Computed properties of WPt2Se4STe (Cm)

This crystal was modelled from TaPt2Se5Te (Cm; itself made from PtSe2 by substitution) by replacing 20% of the Se by S in an ordered pattern, then replacing Ta by W.

The geometry is from r2SCAN (VASP, 450 eV cutoff) under symmetry constraints. Single-point runs followed with the hybrid HSE06 (VASP). Values from PBEsol (GPAW) follow a separate relaxation.

Computing times, on virtual CPUs of a shared AMD EPYC server
Method | k-points | One run
r2SCAN (VASP) | 9×9×4 | not given
r2SCAN (GPAW) | 9×9×4 | 6.2 min on 8 CPUs
PBEsol (GPAW) | 9×9×4 | 2.7 min on 8 CPUs
SCAN (VASP) | 9×9×4 | not given
HLE17 (VASP) | 9×9×4 | not given
HSE06 (VASP) | 8×8×4 | not given
One run is the wall time to compute the 9-atom cell from scratch, at fixed geometry with those k-points, plus any analysis of its bands, orbitals and charges, which differs between methods. HSE06 (VASP) takes its exact exchange from every second k-point along each axis.

A machine-learned potential finds that this structure, once disturbed, distorts and gains at least 40 meV per atom. The formation energy's elemental references include the S8 molecule. HSE06 tends to make a metal's bands too wide and its moments too large, so a GGA is often nearer to measurement. The density of states is a broadened average over interpolated bands, and can be 20% or more from the value at the Fermi level itself.

The crystal is monoclinic (Cm). Its primitive cell in JSON:
{"lattice_angstrom": [[6.7242, -1.79, -0.1062], [6.7242, 1.79, -0.1062], [-2.1261, 0.0, 8.3213]], "species": ["S", "Se", "Se", "Se", "Se", "Te", "W", "Pt", "Pt"], "fractional": [[0.7188, 0.7188, 0.6086], [0.9782, 0.9782, 0.6931], [0.0151, 0.0151, 0.378], [0.3763, 0.3763, 0.9639], [0.6387, 0.6387, 0.0274], [0.2907, 0.2907, 0.3352], [0.6297, 0.6297, 0.3097], [0.0094, 0.0094, 0.0322], [0.3431, 0.3431, 0.6519]]}

Method | Formation energy (eV/atom) | Volume per atom (Å³) | Density of states at E_F (states/eV per atom)
r2SCAN | −0.277 | 22.17 | 0.36
HSE06 | n/a | n/a | 0.23
PBEsol | −0.265 | 20.53 | 0.44

It has no band gap in r2SCAN, and the states at the Fermi level are mainly W d, Pt d and Se p. It has none in HSE06 either. The machine-learned potential SevenNet-0 has no result, as it relaxes the crystal to another structure.